HgCo2O3 (Cm)

This crystal was derived from HgZn2O3 (Cm; itself made from ZnO by substitution) by replacing Zn by Co.

PBE: plane-wave DFT (VASP), gave the structure

Computing times, on virtual CPUs of a shared server
Method | k-points | One run
PBE (VASP) | 10×10×4 | 5.1 min on 16 CPUs
One run is the wall time to compute the 12-atom cell from scratch, at fixed geometry with those k-points, plus any analysis of its bands, orbitals and charges, which differs between methods.

An atom moved by 1.1 Å as the cell relaxed, so its bonds may not be those that it was built with. A machine-learned potential finds that this structure, once disturbed, distorts and gains at least 7 meV per atom. The density of states is a broadened average over interpolated bands, and can be 20% or more from the value at the Fermi level itself. PBE often misses the gap of magnetic compounds like this one. The spins were started parallel, and another order may lie lower.

data_HgCo2O3
_symmetry_space_group_name_H-M 'Cm'
_symmetry_Int_Tables_number 8
_cell_length_a 11.739
_cell_length_b 3.357
_cell_length_c 8.872
_cell_angle_alpha 90
_cell_angle_beta 100.69
_cell_angle_gamma 90
loop_
_atom_site_label
_atom_site_fract_x
_atom_site_fract_y
_atom_site_fract_z
O1 0.4217 0 0.0031
O2 0.7092 0 0.0748
O3 0.0529 0 0.2659
O4 0.3613 0 0.3305
O5 0.7126 0 0.4289
O6 0.9965 0 0.617
Co1 0.2915 0 0.1043
Co2 0.5621 0 0.1411
Co3 0.9402 0 0.4062
Co4 0.2073 0 0.3701
Hg1 0.6372 0 0.7136
Hg2 0.8682 0 0.7838

Property | PBE
Formation energy (eV/atom) | −0.553
Spin moment per atom (μB) | 0.99
Volume per atom (Å³) | 14.32
Density of states within 0.4 eV of E_F (states/eV per atom) | 0.68

It has no band gap in PBE, and the states at the Fermi level are mainly Co d. The machine-learned potential SevenNet-l3i5 has no result, as it relaxes the crystal to another structure.